Relaxed structures: Mg2SSe

In strained Mg2SSe, one S atom in 9 was replaced by P or Br. All runs used one cell of 36 atoms, in which the atoms and the lattice normal to the strained plane relaxed.

P substituting for S in Mg2SSe (C2/m), under -2.4% of biaxial strain in the (11-20) plane ({110} on the underlying cubic axes), 1 in 9, spin-polarized, relaxed in PBEsol (VASP):
{"group": "C2/m", "cell": {"a": 12.174, "b": 11.527, "c": 10.378, "beta": 115.26}, "sites": [["Mg", "4i", 0.0072, 0, 0.2493], ["Mg", "4i", 0.1648, 0.5, 0.0857], ["Mg", "4i", 0.1726, 0.5, 0.5812], ["Mg", "8j", 0.0035, 0.3341, 0.2483], ["Mg", "8j", 0.1585, 0.1715, 0.0858], ["Mg", "8j", 0.1703, 0.1677, 0.5816], ["P", "2a", 0, 0, 0], ["S", "4g", 0, 0.3386, 0], ["S", "4i", 0.1657, 0.5, 0.3321], ["S", "8j", 0.1673, 0.1689, 0.3362], ["Se", "2c", 0, 0, 0.5], ["Se", "4h", 0, 0.3355, 0.5], ["Se", "4i", 0.1732, 0.5, 0.8352], ["Se", "8j", 0.1663, 0.1674, 0.8333]]}

Br substituting for S in Mg2SSe (C2/m), under -2.4% of biaxial strain in the (11-20) plane ({110} on the underlying cubic axes), 1 in 9, relaxed in PBEsol (VASP):
{"group": "C2/m", "cell": {"a": 12.174, "b": 11.612, "c": 10.378, "beta": 115.26}, "sites": [["Br", "2a", 0, 0, 0], ["Mg", "4i", 0.0116, 0, 0.2636], ["Mg", "4i", 0.162, 0.5, 0.0848], ["Mg", "4i", 0.1687, 0.5, 0.5802], ["Mg", "8j", 0.0048, 0.3353, 0.2487], ["Mg", "8j", 0.1712, 0.1675, 0.5815], ["Mg", "8j", 0.1747, 0.1802, 0.0926], ["S", "4g", 0, 0.3327, 0], ["S", "4i", 0.1676, 0.5, 0.3332], ["S", "8j", 0.1673, 0.1665, 0.3323], ["Se", "2c", 0, 0, 0.5], ["Se", "4h", 0, 0.3324, 0.5], ["Se", "4i", 0.1697, 0.5, 0.8347], ["Se", "8j", 0.1605, 0.1618, 0.8327]]}
